Relaxed structures: SnGe4STe4

One point defect at a time was put into SnGe4STe4: Te vacancy (site 1 of 4); Ge-on-Te antisite (site 1 of 4). The perfect cell has 30 atoms. Its lattice was held, and the atoms relaxed.

SnGe4STe4 (Cm), relaxed in PBE (VASP):
{"group": "Cm", "cell": {"a": 7.288, "b": 4.208, "c": 18.258, "beta": 97.65}, "sites": [["Ge", "2a", 0.1979, 0, 0.5957], ["Ge", "2a", 0.2975, 0.5, 0.3929], ["Ge", "2a", 0.3971, 0, 0.1918], ["Ge", "2a", 0.4968, 0.5, 0.9908], ["S", "2a", 0.4015, 0.5, 0.7031], ["Sn", "2a", 0.0922, 0.5, 0.7752], ["Te", "2a", 0.0038, 0.5, 0.5126], ["Te", "2a", 0.1035, 0, 0.3102], ["Te", "2a", 0.2032, 0.5, 0.1091], ["Te", "2a", 0.3029, 0, 0.9083]]}

A neutral Te vacancy (site 1 of 4) in SnGe4STe4 (Cm), 30-atom cell, relaxed in PBE (VASP):
29
Lattice="-6.3115 -3.6439 0 6.3115 -3.6439 0 2.1038 1.2146 18.0953" pbc="T T T"
Ge -2.118 -3.695 0.1
Ge -6.269 -3.62 0.121
Ge 2.053 -3.631 0.1
Te 4.201 -2.474 1.569
Te -4.165 -2.405 1.597
Te -0.042 -2.412 1.569
Sn -0.025 -4.857 3.9
Sn 2.093 -1.237 3.9
S -2.118 -4.27 5.507
S 1.554 -3.343 5.507
S 0.571 0.33 5.516
Sn -2.014 -1.163 5.708
Ge -4.264 -2.462 7.232
Ge 0.083 -2.5 7.205
Ge 4.188 -2.322 7.205
Te -0.008 -4.869 8.726
Te 2.091 -1.217 8.726
Ge -2.112 -3.69 10.925
Ge 2.06 -3.628 10.925
Ge 0.039 0.023 10.91
Te -4.243 -2.45 12.393
Te 0.025 -2.44 12.399
Te 4.211 -2.402 12.399
Ge -0.007 -4.864 14.576
Ge -2.093 -1.208 14.585
Ge 2.096 -1.218 14.576
Te -2.102 -3.636 16.054
Te 2.112 -3.646 16.054
Te -0.006 -0.003 16.056

A neutral Ge-on-Te antisite (site 1 of 4) in SnGe4STe4 (Cm), 30-atom cell, relaxed in PBE (VASP):
30
Lattice="-6.3115 -3.6439 0 6.3115 -3.6439 0 2.1038 1.2146 18.0953" pbc="T T T"
Ge -2.104 -3.643 0.155
Ge 2.104 -3.645 0.155
Ge -0.004 -0.003 0.158
Te -4.207 -2.429 1.634
Te 0.014 -2.429 1.648
Te 4.215 -2.418 1.648
Sn -2.106 -1.216 4.049
Sn -0.006 -4.858 4.108
Sn 2.102 -1.22 4.108
S -2.087 -3.617 5.36
S 2.136 -3.643 5.36
S -0.026 -0.015 5.364
Ge 4.218 -2.636 7.5
Ge -4.025 -2.324 7.537
Ge -0.174 -2.317 7.5
Te 0.005 -4.855 8.756
Te 2.11 -1.212 8.756
Ge -2.089 -1.206 8.879
Ge 2.167 -3.696 10.923
Ge -2.117 -3.563 10.923
Ge -0.094 -0.054 10.92
Te -4.243 -2.45 12.434
Te 0.033 -2.444 12.442
Te 4.211 -2.393 12.442
Ge -0.017 -4.859 14.604
Ge -2.11 -1.218 14.591
Ge 2.095 -1.229 14.604
Te -2.105 -3.635 16.101
Te 2.11 -3.65 16.101
Te -0.005 -0.003 16.093
